Computed properties of CoRu5Ni2Cu6 (Amm2)

CoRu5Ni2Cu6 was derived from Co3NiCu3 (I4mm; itself made from Cu by substitution) by replacing 83.3% of the Co by Ru in an ordered pattern.

The geometry is from PBEsol (420 eV cutoff) under symmetry constraints. Values from the machine-learned potential SevenNet-0 follow a separate relaxation.

Computing times, on virtual CPUs of a shared AMD EPYC server
Method | k-points | One run
PBEsol | 9×8×8 | 2.4 min on 2 CPUs
r2SCAN | 9×8×8 | 2.4 min on 2 CPUs
SevenNet-0 | n/a | under 1 s on 1 CPU
One run is the wall time to compute the 14-atom cell from scratch, at fixed geometry with those k-points, plus any analysis of its bands, orbitals and charges, which differs between methods.

The properties listed below are for a state with no moment on Co or Ni. The density of states is a broadened average over interpolated bands, and can be 20% or more from the value at the Fermi level itself.

The crystal is orthorhombic, Amm2 (No. 38), with a = 3.677 Å, b = 3.678 Å, c = 24.752 Å. Its sites are Ru 2a (0, 0, 0.4257), 2b (1/2, 0, 0.9256), 2a (0, 0, 0.8556), 2a (0, 0, 0.1465), 2b (1/2, 0, 0.6464); Co 2b (1/2, 0, 0.3580); Ni 2b (1/2, 0, 0.2150), 2a (0, 0, 0.7151); Cu 2a (0, 0, 0.0024), 2b (1/2, 0, 0.5019), 2a (0, 0, 0.2832), 2b (1/2, 0, 0.7832), 2b (1/2, 0, 0.0707), 2a (0, 0, 0.5708).

Formation energy (eV/atom): PBEsol gives 0.172, SevenNet-0 gives 0.192
Volume per atom (Å³): PBEsol gives 11.95, SevenNet-0 gives 12.65
Density of states within 0.4 eV of E_F (states/eV per atom): PBEsol gives 1.00

It has no band gap in PBEsol.

At 0 K, SevenNet-0 finds it unstable, with imaginary vibration at the zone centre (down to 67i cm⁻¹). In PBEsol it is unstable against its elements.